Relaxed structures: Ni2MnGa

Hydrostatic pressure was applied to Ni2MnGa. The atoms and the lattice relaxed at each pressure.

Ni2MnGa (I4/mmm), spin-polarized, relaxed in PBEsol (VASP):
{"group": "I4/mmm", "cell": {"a": 3.733, "c": 6.663}, "sites": [["Ga", "2a", 0, 0, 0], ["Mn", "2b", 0, 0, 0.5], ["Ni", "4d", 0, 0.5, 0.25]]}

Ni2MnGa (I4/mmm), spin-polarized, relaxed in LDA (GPAW):
{"group": "I4/mmm", "cell": {"a": 3.688, "c": 6.596}, "sites": [["Ga", "2a", 0, 0, 0], ["Mn", "2b", 0, 0, 0.5], ["Ni", "4d", 0, 0.5, 0.25]]}

Ni2MnGa (I4/mmm), spin-polarized, relaxed in TPSS (VASP):
{"group": "I4/mmm", "cell": {"a": 3.757, "c": 6.667}, "sites": [["Ga", "2a", 0, 0, 0], ["Mn", "2b", 0, 0, 0.5], ["Ni", "4d", 0, 0.5, 0.25]]}

Ni2MnGa (I4/mmm), at 5 GPa, spin-polarized, relaxed in PBEsol (VASP):
{"group": "I4/mmm", "cell": {"a": 3.699, "c": 6.616}, "sites": [["Ga", "2a", 0, 0, 0], ["Mn", "2b", 0, 0, 0.5], ["Ni", "4d", 0, 0.5, 0.25]]}

Ni2MnGa (I4/mmm), at 10 GPa, spin-polarized, relaxed in PBEsol (VASP):
{"group": "I4/mmm", "cell": {"a": 3.669, "c": 6.572}, "sites": [["Ga", "2a", 0, 0, 0], ["Mn", "2b", 0, 0, 0.5], ["Ni", "4d", 0, 0.5, 0.25]]}

Ni2MnGa (I4/mmm), at 15 GPa, spin-polarized, relaxed in PBEsol (VASP):
{"group": "I4/mmm", "cell": {"a": 3.642, "c": 6.532}, "sites": [["Ga", "2a", 0, 0, 0], ["Mn", "2b", 0, 0, 0.5], ["Ni", "4d", 0, 0.5, 0.25]]}

Ni2MnGa (I4/mmm), at 15 GPa, spin-polarized, relaxed in LDA (GPAW):
{"group": "I4/mmm", "cell": {"a": 3.601, "c": 6.497}, "sites": [["Ga", "2a", 0, 0, 0], ["Mn", "2b", 0, 0, 0.5], ["Ni", "4d", 0, 0.5, 0.25]]}

Ni2MnGa (I4/mmm), at 15 GPa, spin-polarized, relaxed in TPSS (VASP):
{"group": "I4/mmm", "cell": {"a": 3.659, "c": 6.542}, "sites": [["Ga", "2a", 0, 0, 0], ["Mn", "2b", 0, 0, 0.5], ["Ni", "4d", 0, 0.5, 0.25]]}
